Relaxed structures: Sc2InGaO6

One point defect at a time was put into Sc2InGaO6: O vacancy (site 2 of 2); Sc interstitial. The perfect cell has 40 atoms. Its lattice was held, and the atoms relaxed.

A neutral O vacancy (site 2 of 2) in Sc2InGaO6 (R3), 40-atom cell, relaxed in PBE (VASP):
39
Lattice="5.33 3.0773 -4.7937 0 -6.1545 -4.7937 -5.33 3.0773 -4.7937" pbc="T T T"
Sc -0.073 0.045 -12.292
O -0.93 -1.33 -10.791
O 1.598 -0.179 -10.78
O -0.683 1.448 -10.763
Ga -2.655 -1.516 -9.871
Ga 0.01 3.053 -9.868
Ga 2.668 -1.541 -9.782
Sc 0.004 -0.013 -9.272
O -1.801 -2.896 -8.453
O 3.519 -2.889 -8.504
O 1.067 -1.604 -8.493
O -1.915 -0.145 -8.461
O 3.432 -0.097 -8.517
O -1.602 3.006 -8.476
O 0.732 4.47 -8.456
O -4.251 -1.604 -8.45
O 0.852 1.673 -8.408
Sc 0.059 -3.085 -7.553
Sc 2.738 1.574 -7.62
Sc -2.657 1.516 -7.52
In -2.664 -1.583 -6.807
In 0.02 3.075 -6.802
In 2.459 -1.214 -6.435
O -0.927 -4.408 -5.996
O 1.598 -3.232 -6
O -0.665 -1.616 -5.993
O -3.57 0.2 -5.962
O -1.05 1.39 -5.983
O 4.247 1.364 -6.002
O 1.993 2.89 -5.994
O -3.329 2.992 -5.978
Ga -0.063 -0.015 -5.008
Sc 0.008 -3.114 -4.488
Sc -2.701 1.586 -4.46
Sc 2.738 1.603 -4.438
O -1.576 0.006 -3.667
O 0.803 1.353 -3.717
O 0.81 -1.382 -3.624
In 0.013 -0.004 -1.964

A neutral Sc interstitial in Sc2InGaO6 (R3), 40-atom cell, relaxed in PBE (VASP):
{"group": "R3", "cell": {"a": 10.66, "c": 14.381}, "sites": [["Ga", "3a", 0, 0, 0.8088], ["Ga", "9b", 0.1671, 0.8319, 0.1894], ["In", "3a", 0, 0, 0.615], ["In", "9b", 0.1723, 0.3461, 0.9751], ["O", "9b", 0.0079, 0.6521, 0.7624], ["O", "9b", 0.0088, 0.3528, 0.2445], ["O", "9b", 0.0093, 0.8166, 0.5821], ["O", "9b", 0.0096, 0.1686, 0.0801], ["O", "9b", 0.0306, 0.8679, 0.2588], ["O", "9b", 0.162, 0.0151, 0.7352], ["O", "9b", 0.1624, 0.6921, 0.5926], ["O", "9b", 0.1717, 0.4837, 0.0937], ["Sc", "3a", 0, 0, 0.1641], ["Sc", "3a", 0, 0, 0.3686], ["Sc", "3a", 0, 0, 0.9769], ["Sc", "9b", 0.0044, 0.5059, 0.3597], ["Sc", "9b", 0.1664, 0.8305, 0.4813]]}
